Computed properties of MgHgGe2P4 (I-4)

MgHgGe2P4 was built from MgHgSi2P4 (I-4) by replacing Si by Ge.

Our DFT code relaxed the cell in HSE06, with our DFT code's soft PAW datasets, plane waves to 420 eV, Gaussian smearing of 0.02 eV, and energies, forces and stresses corrected to twice the k-points along each axis by r2SCAN's change. A copy was also relaxed with r2SCAN (our DFT code), the machine-learned potential PET-MAD-S 1.6+D3(BJ) and PBEsol (our DFT code).

Computing times, on virtual CPUs of a shared Intel Xeon server
Method | k-points | One run
HSE06 (our DFT code) | 4×4×4 | 95 s on 2 CPUs
PBEsol (our DFT code) | 7×7×7 | 1.7 min on 1 CPU
r2SCAN (our DFT code) | 7×7×7 | 2.6 min on 1 CPU
MN15-L (VASP) | 7×7×7 | not given
DSH (our DFT code) | 4×4×4 | 97 s on 2 CPUs
PET-MAD-S 1.6+D3(BJ) | n/a | 1 s on 1 CPU
One run is the wall time to compute the 8-atom cell from scratch, at fixed geometry with those k-points, plus any analysis of its bands, orbitals and charges, which differs between methods. One run of DSH (our DFT code) leaves out the run for its permittivity. Semilocal runs correct the energies, forces and stresses of HSE06 (our DFT code) for a coarse k-mesh, and a single run's time leaves them out.

Spin-orbit coupling is left out of the properties listed below, though the crystal holds Hg. The formation energy's elemental references include orthorhombic P.

Property | Method and value
Band gap (eV) | HSE06 gives 1.78, r2SCAN gives 1.35, PBEsol gives 0.95
Formation energy (eV/atom) | HSE06 gives −0.210, r2SCAN gives −0.209, PET-MAD-S 1.6+D3(BJ) gives −0.204, PBEsol gives −0.153
Volume per atom (Å³) | HSE06 gives 22.15, r2SCAN gives 22.18, PET-MAD-S 1.6+D3(BJ) gives 21.94, PBEsol gives 21.97
Bulk modulus (GPa) | PET-MAD-S 1.6+D3(BJ) gives 72, PBEsol gives 72
Harmonic-mean electron mass (m_e) | r2SCAN gives 0.129, PBEsol gives 0.098
Harmonic-mean hole mass (m_e) | r2SCAN gives 0.27, PBEsol gives 0.22

In HSE06 the gap is direct.

At 0 K, HSE06 finds no imaginary vibration at the zone centre.

The crystal is tetragonal, I-4 (No. 82), with a = 5.734 Å, c = 10.779 Å. Its sites are Mg 2a (0, 0, 0); Ge 2b (0, 0, 1/2), 2c (0, 1/2, 1/4); P 8g (0.219, 0.253, 0.3765); Hg 2d (1/2, 0, 1/4). Mg has 4 P at 2.53 Å; Hg has 4 P at 2.56 Å; Ge has 4 P at 2.33 Å.